Relaxed structures: TaNbCN

In TaNbCN, every Ta atom was replaced by Mo or W. Each began in the structure of TaNbCN, and the atoms and the lattice relaxed within its symmetry.

TaNbCN (Pmm2), relaxed in PBEsol (VASP):
{"group": "Pmm2", "cell": {"a": 2.979, "b": 5.702, "c": 5.159}, "sites": [["C", "1a", 0, 0, 0.3316], ["C", "1c", 0.5, 0, 0.835], ["N", "1b", 0, 0.5, 0.33], ["N", "1d", 0.5, 0.5, 0.8365], ["Nb", "2g", 0, 0.248, 0.6671], ["Ta", "2h", 0.5, 0.2476, 0.1663]]}

TaNbCN (Pmm2), relaxed in SCAN (VASP):
{"group": "Pmm2", "cell": {"a": 2.997, "b": 5.734, "c": 5.197}, "sites": [["C", "1a", 0, 0, 0.3276], ["C", "1c", 0.5, 0, 0.8392], ["N", "1b", 0, 0.5, 0.3262], ["N", "1d", 0.5, 0.5, 0.8408], ["Nb", "2g", 0, 0.2471, 0.667], ["Ta", "2h", 0.5, 0.2464, 0.1661]]}

TaNbCN (Pmm2), relaxed in PBE (CP2K):
{"group": "Pmm2", "cell": {"a": 3.006, "b": 5.745, "c": 5.212}, "sites": [["C", "1a", 0, 0, 0.3288], ["C", "1c", 0.5, 0, 0.8378], ["N", "1b", 0, 0.5, 0.3261], ["N", "1d", 0.5, 0.5, 0.8405], ["Nb", "2g", 0, 0.2474, 0.6673], ["Ta", "2h", 0.5, 0.2473, 0.1661]]}

MoNbCN (Pmm2), relaxed in PBEsol (VASP):
{"group": "Pmm2", "cell": {"a": 2.922, "b": 5.658, "c": 5.052}, "sites": [["C", "1a", 0, 0, 0.327], ["C", "1c", 0.5, 0, 0.8406], ["Mo", "2h", 0.5, 0.2488, 0.1654], ["N", "1b", 0, 0.5, 0.3289], ["N", "1d", 0.5, 0.5, 0.8377], ["Nb", "2g", 0, 0.2497, 0.6674]]}

MoNbCN (Pmm2), relaxed in SCAN (VASP):
{"group": "Pmm2", "cell": {"a": 2.947, "b": 5.705, "c": 5.093}, "sites": [["C", "1a", 0, 0, 0.3251], ["C", "1c", 0.5, 0, 0.8423], ["Mo", "2h", 0.5, 0.2478, 0.1653], ["N", "1b", 0, 0.5, 0.3268], ["N", "1d", 0.5, 0.5, 0.8409], ["Nb", "2g", 0, 0.249, 0.6672]]}

MoNbCN (Pmm2), relaxed in PBE (CP2K):
{"group": "Pmm2", "cell": {"a": 2.958, "b": 5.723, "c": 5.113}, "sites": [["C", "1a", 0, 0, 0.3271], ["C", "1c", 0.5, 0, 0.8405], ["Mo", "2h", 0.5, 0.248, 0.1653], ["N", "1b", 0, 0.5, 0.3288], ["N", "1d", 0.5, 0.5, 0.838], ["Nb", "2g", 0, 0.2492, 0.6675]]}

WNbCN (Pmm2), relaxed in PBEsol (VASP):
{"group": "Pmm2", "cell": {"a": 2.918, "b": 5.685, "c": 5.071}, "sites": [["C", "1a", 0, 0, 0.3267], ["C", "1c", 0.5, 0, 0.8412], ["N", "1b", 0, 0.5, 0.3265], ["N", "1d", 0.5, 0.5, 0.8417], ["Nb", "2g", 0, 0.2496, 0.6675], ["W", "2h", 0.5, 0.2475, 0.1644]]}

WNbCN (Pmm2), relaxed in PBE (CP2K):
{"group": "Pmm2", "cell": {"a": 2.942, "b": 5.728, "c": 5.122}, "sites": [["C", "1a", 0, 0, 0.3245], ["C", "1c", 0.5, 0, 0.8436], ["N", "1b", 0, 0.5, 0.3236], ["N", "1d", 0.5, 0.5, 0.8453], ["Nb", "2g", 0, 0.2492, 0.6676], ["W", "2h", 0.5, 0.2471, 0.1639]]}

WNbCN (Pmm2), held on the lattice of TaNbCN, relaxed in PBEsol (VASP):
{"group": "Pmm2", "cell": {"a": 2.979, "b": 5.702, "c": 5.159}, "sites": [["C", "1a", 0, 0, 0.3259], ["C", "1c", 0.5, 0, 0.8418], ["N", "1b", 0, 0.5, 0.3259], ["N", "1d", 0.5, 0.5, 0.8423], ["Nb", "2g", 0, 0.2495, 0.6679], ["W", "2h", 0.5, 0.2473, 0.1641]]}

WNbCN (Pmm2), held on the lattice of TaNbCN, relaxed in PBE (CP2K):
{"group": "Pmm2", "cell": {"a": 3.006, "b": 5.745, "c": 5.212}, "sites": [["C", "1a", 0, 0, 0.3236], ["C", "1c", 0.5, 0, 0.8442], ["N", "1b", 0, 0.5, 0.323], ["N", "1d", 0.5, 0.5, 0.846], ["Nb", "2g", 0, 0.2489, 0.668], ["W", "2h", 0.5, 0.2468, 0.1636]]}
